Ta4Ni4Si7 (I4/mmm)

The starting structure is that of Fe4Ta4Si7 (I4/mmm), with Fe replaced by Ni.

VASP relaxed the atoms and the lattice in PBE, with PBE PAW potentials (Si, Ni_pv, Ta_pv), a 520 eV cutoff, Gaussian smearing of 0.1 eV and 6×6×6 k-points along the computed cell's own vectors. The spins are collinear and spin–orbit coupling is left out, so no moment has an orbital part. An atom's moment is the part within a sphere round it, so the atoms' moments needn't add up to the cell's.

Computing times, on virtual CPUs of a shared server
Method | k-points | Work | Runs | Total CPU time
PBE (VASP) | 6×6×6 | 1 cell of 30 atoms, relaxed | 4 | 15 h
A total includes any relaxation, mostly from another method's geometry, and further runs for band edges, spin states, other properties or references, whose cells and meshes can differ.

The PBE formation energy is against the pure elements, each relaxed by the same method, and has no fitted corrections. In a test on known compounds, such values lay typically 0.05 eV per atom from measured enthalpies, and over 0.18 in one case of ten. It doesn't show whether the crystal is stable against other compounds.

The crystal is tetragonal, I4/mmm (No. 139), with a = 12.625 Å, c = 4.986 Å. These and the sites are of the conventional cell, and the computed one has 30 atoms.

Element | Site | Position | Spin moment in PBE (μB)
Si | 8h | 0.2929, 0.2929, 0 | 0.00
Si | 8i | 0, 0.2915, 0 | 0.00
Si | 8j | 0.0929, 1/2, 0 | 0.00
Si | 4e | 0, 0, 0.2498 | 0.00
Ni | 16k | 0.1484, 0.3516, 1/4 | 0.00
Ta | 8h | 0.1337, 0.1337, 0 | 0.00
Ta | 8j | 0, 0.1899, 1/2 | 0.00

Net spin moment of the 30-atom cell: PBE gives 0.00 μB
Formation energy: PBE gives −0.561 eV/atom
Volume: PBE gives 13.25 Å³ per atom

In PBE the state given has no atom with a moment of 0.1 μB or more, and no gap or one of under 0.1 eV. Its spins started with sizes of 1.5 μB on Ni. The crystal was first relaxed from a start with parallel spins, and two other patterns of signs were then tried at that geometry. Both ended with much the same moments as the first. An order that wasn't tried may lie lower. The relaxation kept the symmetry of the atoms and their starting spins. Any distortions of under 0.02 Å were then averaged out.